Relaxed structures: InSb3Te6

In a sheet of InSb3Te6, one Te atom in 12 (site 5 of 6) was replaced by Cl, As or Bi. All runs used one cell of 20 atoms, in which the atoms and the in-plane lattice relaxed.

Cl substituting for Te (site 5 of 6) in a sheet of InSb3Te6, 1 in 12, relaxed in PBEsol (VASP):
20
Lattice="-4.2189 7.3127 0 -4.2189 -7.3127 0 0 0 20.3271" pbc="T T F"
Te -4.219 2.511 6.448
Te -6.305 -1.222 6.532
Te -2.133 -1.222 6.532
Te -4.219 -4.884 6.6
In -6.249 1.266 8.111
In -2.189 1.266 8.111
Sb -4.219 4.845 8.116
Sb -4.219 -2.466 8.214
Te -4.219 0.044 10.123
Te -6.322 3.611 10.17
Te -2.116 3.611 10.17
Te -4.219 -7.289 10.322
Sb -4.219 -4.898 12.126
Sb -6.368 -1.199 12.078
Sb -2.069 -1.199 12.078
Sb -4.219 2.428 12.17
Cl -4.219 -2.491 13.608
Te -6.332 1.208 13.849
Te -2.106 1.208 13.849
Te -4.219 4.87 13.823

As substituting for Te (site 5 of 6) in a sheet of InSb3Te6, 1 in 12, relaxed in PBEsol (VASP):
20
Lattice="-4.1821 7.2223 0 -4.1821 -7.2223 0 0 0 20.3271" pbc="T T F"
Te -6.296 -1.248 6.449
Te -2.068 -1.248 6.449
Te -4.182 -4.845 6.507
Te -4.182 2.314 6.649
Sb -4.182 -2.429 8.086
In -6.333 1.131 8.163
In -2.032 1.131 8.163
Sb -4.182 4.8 8.205
Te -4.182 -7.136 10.069
Te -4.182 0.057 10.114
Te -2.105 -3.634 10.156
Te -2.077 3.588 10.156
Sb -6.161 -1.233 12.145
Sb -2.204 -1.233 12.145
Sb -4.182 2.438 12.109
Sb -4.182 -4.673 12.245
As -4.182 -2.323 13.678
Te -4.182 4.866 13.814
Te -6.249 1.227 13.865
Te -2.115 1.227 13.865

Bi substituting for Te (site 5 of 6) in a sheet of InSb3Te6, 1 in 12, relaxed in PBEsol (VASP):
20
Lattice="-4.2127 7.2826 0 -4.2127 -7.2826 0 0 0 20.3271" pbc="T T F"
Te -4.213 -4.877 6.526
Te -6.333 -1.271 6.479
Te -2.092 -1.271 6.479
Te -4.213 2.345 6.626
Sb -4.213 -2.458 8.118
In -6.358 1.153 8.138
In -2.068 1.153 8.138
Sb -4.213 4.828 8.209
Te -4.213 -7.186 10.019
Te -4.213 0.059 10.109
Te -6.333 3.609 10.162
Te -2.093 3.609 10.162
Sb -6.271 -1.206 12.096
Sb -2.154 -1.206 12.096
Sb -4.213 2.454 12.087
Sb -4.213 -4.778 12.217
Te -6.315 1.221 13.828
Te -2.11 1.221 13.828
Te -4.213 4.928 13.768
Bi -4.213 -2.328 13.944
